Relaxed structures: InGaPAs

In InGaPAs, every P atom was replaced by N or Sb. Each began in the structure of InGaPAs, and the atoms and the lattice relaxed within its symmetry.

InGaNAs (R3m), relaxed in PBEsol (VASP):
{"group": "R3m", "cell": {"a": 3.641, "c": 19.653}, "sites": [["As", "3a", 0, 0, 0.9887], ["Ga", "3a", 0, 0, 0.8616], ["In", "3a", 0, 0, 0.3949], ["N", "3a", 0, 0, 0.5049]]}
